Relaxed structures: MnCo5

Films of MnCo5 with (110) faces were cut to different thicknesses. Each has the bulk's composition, and bare surfaces. Indices refer to the conventional cell of the ordered crystal (P4/mmm). On the cubic axes of the simpler crystal in which Mn and Co aren't told apart, (110) is of the type {100}. The in-plane lattice was held at the bulk's, and all atoms relaxed.

The (110) surface of MnCo5 (P4/mmm), 3.4 Å film, spin-polarized, relaxed in PBEsol:
12
Lattice="10.3793 0 0 0 3.4451 0 0 0 14.7226" pbc="T T F"
Mn 0 1.723 6.312
Co 1.744 0 6.581
Co 5.19 0 6.563
Co 8.635 0 6.581
Co 3.476 1.723 6.565
Co 6.903 1.723 6.565
Co 1.744 1.723 8.142
Co 8.635 1.723 8.142
Co 3.476 0 8.158
Co 6.903 0 8.158
Co 5.19 1.723 8.16
Mn 0 0 8.411

The (110) surface of MnCo5 (P4/mmm), 3.4 Å film, spin-polarized, relaxed in r2SCAN:
12
Lattice="10.4446 0 0 0 3.6057 0 0 0 14.7226" pbc="T T F"
Mn 0 1.803 6.302
Co 1.826 0 6.545
Co 5.222 0 6.53
Co 8.618 0 6.545
Co 3.541 1.803 6.521
Co 6.904 1.803 6.521
Co 3.541 0 8.202
Co 6.904 0 8.202
Co 1.826 1.803 8.177
Co 5.222 1.803 8.193
Co 8.618 1.803 8.177
Mn 0 0 8.421

The (110) surface of MnCo5 (P4/mmm), 5.2 Å film, spin-polarized, relaxed in PBEsol:
18
Lattice="10.3793 0 0 0 3.4451 0 0 0 16.4451" pbc="T T F"
Mn 0 1.723 6.198
Co 1.828 0 6.463
Co 5.19 0 6.5
Co 8.551 0 6.463
Co 3.468 1.723 6.517
Co 6.911 1.723 6.517
Mn 0 0 8.223
Co 3.476 0 8.223
Co 6.904 0 8.223
Co 1.765 1.723 8.223
Co 5.19 1.723 8.223
Co 8.615 1.723 8.223
Co 5.19 0 9.945
Co 3.468 1.723 9.928
Co 6.911 1.723 9.928
Co 1.828 0 9.982
Co 8.551 0 9.982
Mn 0 1.723 10.247

The (110) surface of MnCo5 (P4/mmm), 5.2 Å film, spin-polarized, relaxed in r2SCAN:
18
Lattice="10.4446 0 0 0 3.6057 0 0 0 16.4451" pbc="T T F"
Mn 0 1.803 6.141
Co 1.818 0 6.47
Co 5.222 0 6.532
Co 8.627 0 6.47
Co 3.498 1.803 6.522
Co 6.946 1.803 6.522
Mn 0 0 8.223
Co 3.497 0 8.223
Co 6.948 0 8.223
Co 1.753 1.803 8.223
Co 5.222 1.803 8.223
Co 8.691 1.803 8.223
Co 5.222 0 9.913
Co 3.498 1.803 9.923
Co 6.946 1.803 9.923
Co 1.818 0 9.975
Co 8.627 0 9.975
Mn 0 1.803 10.304

The (110) surface of MnCo5 (P4/mmm), 6.9 Å film, spin-polarized, relaxed in PBEsol:
24
Lattice="10.3793 0 0 0 3.4451 0 0 0 18.1677" pbc="T T F"
Mn 0 1.723 6.118
Co 1.825 0 6.449
Co 8.554 0 6.449
Co 5.19 0 6.527
Co 3.468 1.723 6.535
Co 6.912 1.723 6.535
Mn 0 0 8.107
Co 3.438 0 8.217
Co 6.941 0 8.217
Co 1.725 1.723 8.186
Co 5.19 1.723 8.214
Co 8.654 1.723 8.186
Co 1.725 0 9.982
Co 5.19 0 9.954
Co 8.654 0 9.982
Co 3.438 1.723 9.951
Co 6.941 1.723 9.951
Mn 0 1.723 10.06
Co 3.468 0 11.633
Co 6.912 0 11.633
Co 5.19 1.723 11.641
Co 1.825 1.723 11.719
Co 8.554 1.723 11.719
Mn 0 0 12.049

The (110) surface of MnCo5 (P4/mmm), 6.9 Å film, spin-polarized, relaxed in r2SCAN:
24
Lattice="10.4446 0 0 0 3.6057 0 0 0 18.1677" pbc="T T F"
Mn 0 1.803 6.034
Co 1.856 0 6.366
Co 8.589 0 6.366
Co 3.53 1.803 6.509
Co 6.915 1.803 6.509
Co 5.222 0 6.558
Mn 0 0 8.078
Co 1.744 1.803 8.129
Co 8.701 1.803 8.129
Co 3.435 0 8.217
Co 7.009 0 8.217
Co 5.222 1.803 8.244
Co 5.222 0 9.923
Co 1.744 0 10.039
Co 8.701 0 10.039
Co 3.435 1.803 9.951
Co 7.009 1.803 9.951
Mn 0 1.803 10.09
Co 5.222 1.803 11.61
Co 3.53 0 11.658
Co 6.915 0 11.658
Co 1.856 1.803 11.802
Co 8.589 1.803 11.802
Mn 0 0 12.134
